Relaxed structures: In2GaAl2As5

One point defect at a time was put into In2GaAl2As5: As-on-Al antisite (site 1 of 2); Ga-on-In antisite (site 2 of 2). The perfect cell has 30 atoms. Its lattice was held, and the atoms relaxed.

A neutral As-on-Al antisite (site 1 of 2) in In2GaAl2As5 (Cm), 30-atom cell, spin-polarized, relaxed in PBEsol (VASP):
30
Lattice="6.193 3.5755 0 0 -7.151 0 0 2.3837 -16.888" pbc="T T T"
In 0.009 -4.772 -14.484
In 2.055 -1.196 -14.484
In 4.129 2.402 -14.477
As 4.129 -2.368 -13.487
As 2.072 1.189 -13.497
As 6.185 1.189 -13.497
In 4.129 -2.381 -10.87
In 2.069 1.185 -10.881
In 6.189 1.185 -10.881
As 2.061 -3.582 -9.894
As 0.003 -0.006 -9.894
As 4.129 0.001 -9.879
Al 2.06 -3.575 -7.447
Al 0.004 0 -7.447
Al 4.129 0.005 -7.437
As 2.07 -1.195 -6.685
As 6.188 -1.195 -6.685
As 4.129 2.395 -6.688
Ga 0.016 -4.759 -4.224
Ga 2.049 -1.184 -4.224
Ga 4.129 2.368 -4.226
As 4.129 -2.385 -3.471
As 2.065 1.191 -3.468
As 6.192 1.191 -3.468
Al 2.067 1.189 -1.021
Al 6.191 1.189 -1.021
As 4.129 -2.383 -0.929
As 1.937 -3.651 -0.221
As 0.127 -0.075 -0.221
As 4.129 0.148 -0.214

A neutral Ga-on-In antisite (site 2 of 2) in In2GaAl2As5 (Cm), 30-atom cell, relaxed in PBEsol (VASP):
30
Lattice="6.193 3.5755 0 0 -7.151 0 0 2.3837 -16.888" pbc="T T T"
Ga 0 -4.765 -14.464
In 2.065 -1.19 -14.479
In 4.128 2.386 -14.479
As 0 -2.497 -13.558
As 4.229 -2.323 -13.557
As 1.964 1.252 -13.557
In 0 -2.407 -10.924
In 4.151 -2.373 -10.923
In 2.042 1.203 -10.923
As 2.08 -3.567 -9.92
As 0 -0.02 -9.914
As 4.113 0.009 -9.92
Al 2.069 -3.574 -7.46
Al 0 -0.006 -7.453
Al 4.124 0.002 -7.46
As 0 -4.765 -6.695
As 2.067 -1.194 -6.681
As 4.126 2.381 -6.681
Ga 0 -4.764 -4.219
Ga 2.068 -1.194 -4.21
Ga 4.125 2.382 -4.21
As 0 -2.375 -3.42
As 4.139 -2.388 -3.42
As 2.054 1.187 -3.42
Al 0 -2.367 -0.947
Al 4.146 -2.394 -0.947
Al 2.047 1.182 -0.947
As 2.065 -3.576 -0.227
As 4.128 -0.001 -0.227
As 0 -0.002 -0.08
